Relaxed structures: Al2NP

A uniaxial stress strained Al2NP along [1-100]. Positive strain is tensile. Indices refer to the conventional cell of the ordered crystal (R3m). The atoms and the rest of the lattice relaxed, so that the only stress is the imposed one.

Al2NP (R3m), -1% uniaxial strain along [1-100], relaxed in PBEsol (VASP):
{"group": "Cm", "cell": {"a": 5.908, "b": 3.46, "c": 6.131, "beta": 108.34}, "sites": [["Al", "2a", 0.0129, 0.5, 0.5373], ["Al", "2a", 0.4831, 0.5, 0.9523], ["N", "2a", 0.3754, 0.5, 0.6257], ["P", "2a", 0.3786, 0, 0.1347]]}

Al2NP (R3m), +1% uniaxial strain along [1-100], relaxed in PBEsol (VASP):
{"group": "Cm", "cell": {"a": 6.027, "b": 3.432, "c": 6.153, "beta": 109.43}, "sites": [["Al", "2a", 0.012, 0.5, 0.5375], ["Al", "2a", 0.4854, 0.5, 0.9532], ["N", "2a", 0.3752, 0.5, 0.6256], ["P", "2a", 0.3774, 0, 0.1336]]}

Al2NP (R3m), +2% uniaxial strain along [1-100], relaxed in PBEsol (VASP):
{"group": "Cm", "cell": {"a": 6.087, "b": 3.424, "c": 6.16, "beta": 109.88}, "sites": [["Al", "2a", 0.0115, 0.5, 0.5377], ["Al", "2a", 0.4862, 0.5, 0.9537], ["N", "2a", 0.3754, 0.5, 0.6256], ["P", "2a", 0.3769, 0, 0.133]]}

Al2NP (R3m), +2% uniaxial strain along [1-100], other dimensions held, relaxed in PBEsol (VASP):
{"group": "Cm", "cell": {"a": 6.087, "b": 3.445, "c": 6.157, "beta": 109.24}, "sites": [["Al", "2a", 0.0144, 0, 0.0462], ["Al", "2a", 0.4874, 0, 0.4625], ["N", "2a", 0.1236, 0, 0.374], ["P", "2a", 0.1245, 0.5, 0.8674]]}
